Relaxed structures: Nb3Au

A uniaxial stress strained Nb3Au along [001]. Positive strain is tensile. The atoms and the rest of the lattice relaxed, so that the only stress is the imposed one.

Nb3Au (Pm-3n), -0.75% uniaxial strain along [001], relaxed in r2SCAN (VASP):
{"group": "P4_2/mmc", "cell": {"a": 5.224, "c": 5.175}, "sites": [["Au", "2c", 0, 0.5, 0], ["Nb", "2e", 0, 0, 0.25], ["Nb", "4k", 0.2508, 0.5, 0.5]]}

Nb3Au (Pm-3n), -0.75% uniaxial strain along [001], relaxed in PBEsol (VASP):
{"group": "P4_2/mmc", "cell": {"a": 5.18, "c": 5.132}, "sites": [["Au", "2c", 0, 0.5, 0], ["Nb", "2e", 0, 0, 0.25], ["Nb", "4k", 0.2506, 0.5, 0.5]]}

Nb3Au (Pm-3n), +0.75% uniaxial strain along [001], relaxed in r2SCAN (VASP):
{"group": "P4_2/mmc", "cell": {"a": 5.205, "c": 5.253}, "sites": [["Au", "2c", 0, 0.5, 0], ["Nb", "2e", 0, 0, 0.25], ["Nb", "4k", 0.2492, 0.5, 0.5]]}

Nb3Au (Pm-3n), +0.75% uniaxial strain along [001], relaxed in PBEsol (VASP):
{"group": "P4_2/mmc", "cell": {"a": 5.161, "c": 5.209}, "sites": [["Au", "2c", 0, 0.5, 0], ["Nb", "2e", 0, 0, 0.25], ["Nb", "4k", 0.2493, 0.5, 0.5]]}

Nb3Au (Pm-3n), +1.5% uniaxial strain along [001], relaxed in r2SCAN (VASP):
{"group": "P4_2/mmc", "cell": {"a": 5.195, "c": 5.292}, "sites": [["Au", "2c", 0, 0.5, 0], ["Nb", "2e", 0, 0, 0.25], ["Nb", "4k", 0.2483, 0.5, 0.5]]}

Nb3Au (Pm-3n), +1.5% uniaxial strain along [001], relaxed in PBEsol (VASP):
{"group": "P4_2/mmc", "cell": {"a": 5.152, "c": 5.248}, "sites": [["Au", "2c", 0, 0.5, 0], ["Nb", "2e", 0, 0, 0.25], ["Nb", "4k", 0.2487, 0.5, 0.5]]}

Nb3Au (Pm-3n), +1.5% uniaxial strain along [001], other dimensions held, relaxed in r2SCAN (VASP):
{"group": "P4_2/mmc", "cell": {"a": 5.214, "c": 5.292}, "sites": [["Au", "2c", 0, 0.5, 0], ["Nb", "2e", 0, 0, 0.25], ["Nb", "4k", 0.2486, 0.5, 0.5]]}

Nb3Au (Pm-3n), +1.5% uniaxial strain along [001], other dimensions held, relaxed in PBEsol (VASP):
{"group": "P4_2/mmc", "cell": {"a": 5.17, "c": 5.248}, "sites": [["Au", "2c", 0, 0.5, 0], ["Nb", "2e", 0, 0, 0.25], ["Nb", "4k", 0.2489, 0.5, 0.5]]}
